Relaxed structures: PbBr2

In a sheet of PbBr2, a fraction x of the Pb atoms was replaced by Cd. Every composition used one cell of 9 atoms with 3 of these sites, and the atoms and the in-plane lattice relaxed.

A sheet of PbBr2, relaxed in r2SCAN (our DFT code):
9
Lattice="0 7.6944 0 -6.6635 -3.8472 0 0 0 16.4005" pbc="T T F"
Br -4.442 0 6.538
Br 0 0 6.538
Br -2.221 3.847 6.538
Pb -2.221 -1.282 8.2
Pb -4.442 2.565 8.2
Pb 0 2.565 8.2
Br -4.442 -2.565 9.863
Br -2.221 1.282 9.863
Br 0 5.13 9.863

A sheet of PbBr2, relaxed in vdW-DF-cx (SIESTA):
9
Lattice="0 7.5328 0 -6.5236 -3.7664 0 0 0 16.4005" pbc="T T F"
Br -4.349 0 6.465
Br 0 0 6.465
Br -2.175 3.766 6.465
Pb -2.175 -1.255 8.2
Pb -4.349 2.511 8.2
Pb 0 2.511 8.2
Br -4.349 -2.511 9.936
Br -2.175 1.255 9.936
Br 0 5.022 9.936

A sheet of CdPb2Br6, relaxed in r2SCAN (our DFT code):
9
Lattice="0 7.4647 0 -6.4646 -3.7323 0 0 0 16.373" pbc="T T F"
Br -4.475 -0.095 6.571
Br 0 0.191 6.571
Br -1.99 3.637 6.571
Pb -2.155 -1.244 8.186
Pb -4.31 2.488 8.186
Cd 0 2.488 8.186
Br -4.475 -2.393 9.802
Br -1.99 1.339 9.802
Br 0 4.786 9.802

A sheet of CdPb2Br6, relaxed in PBEsol (our DFT code):
9
Lattice="0 7.3668 0 -6.3798 -3.6834 0 0 0 16.373" pbc="T T F"
Br -4.418 -0.095 6.574
Br 0 0.191 6.574
Br -1.962 3.588 6.574
Pb -2.127 -1.228 8.186
Pb -4.253 2.456 8.186
Cd 0 2.456 8.186
Br -4.418 -2.36 9.799
Br -1.962 1.323 9.799
Br 0 4.721 9.799

A sheet of CdPb2Br6, relaxed in vdW-DF-cx (SIESTA):
9
Lattice="0 7.3344 0 -6.3517 -3.6672 0 0 0 16.373" pbc="T T F"
Br -4.397 -0.094 6.513
Br 0 0.187 6.513
Br -1.955 3.573 6.513
Pb -2.117 -1.222 8.186
Pb -4.234 2.445 8.186
Cd 0 2.445 8.186
Br -4.397 -2.351 9.86
Br -1.955 1.316 9.86
Br 0 4.702 9.86

A sheet of Cd2PbBr6, relaxed in r2SCAN (our DFT code):
9
Lattice="0 7.1916 0 -6.2281 -3.5958 0 0 0 16.2831" pbc="T T F"
Br -4.152 -0.187 6.547
Br -0.162 0.093 6.547
Br -1.914 3.689 6.547
Cd -2.076 -1.199 8.142
Pb -4.152 2.397 8.142
Cd 0 2.397 8.142
Br -4.152 -2.21 9.736
Br -1.914 1.105 9.736
Br -0.162 4.701 9.736

A sheet of Cd2PbBr6, relaxed in PBEsol (our DFT code):
9
Lattice="0 7.102 0 -6.1505 -3.551 0 0 0 16.2831" pbc="T T F"
Br -4.1 -0.188 6.551
Br -0.163 0.094 6.551
Br -1.888 3.645 6.551
Cd -2.05 -1.184 8.142
Pb -4.1 2.367 8.142
Cd 0 2.367 8.142
Br -4.1 -2.18 9.732
Br -1.888 1.09 9.732
Br -0.163 4.641 9.732

A sheet of CdBr2, relaxed in r2SCAN (our DFT code):
9
Lattice="0 6.9489 0 -6.0179 -3.4745 0 0 0 16.1933" pbc="T T F"
Br -4.012 0 6.535
Br 0 0 6.535
Br -2.006 3.474 6.535
Cd -2.006 -1.158 8.097
Cd -4.012 2.316 8.097
Cd 0 2.316 8.097
Br -4.012 -2.316 9.659
Br -2.006 1.158 9.659
Br 0 4.633 9.659

A sheet of CdBr2, relaxed in vdW-DF-cx (SIESTA):
9
Lattice="0 6.8617 0 -5.9424 -3.4308 0 0 0 16.1933" pbc="T T F"
Br -3.962 0 6.499
Br 0 0 6.499
Br -1.981 3.431 6.499
Cd -1.981 -1.144 8.097
Cd -3.962 2.287 8.097
Cd 0 2.287 8.097
Br -3.962 -2.287 9.695
Br -1.981 1.144 9.695
Br 0 4.574 9.695
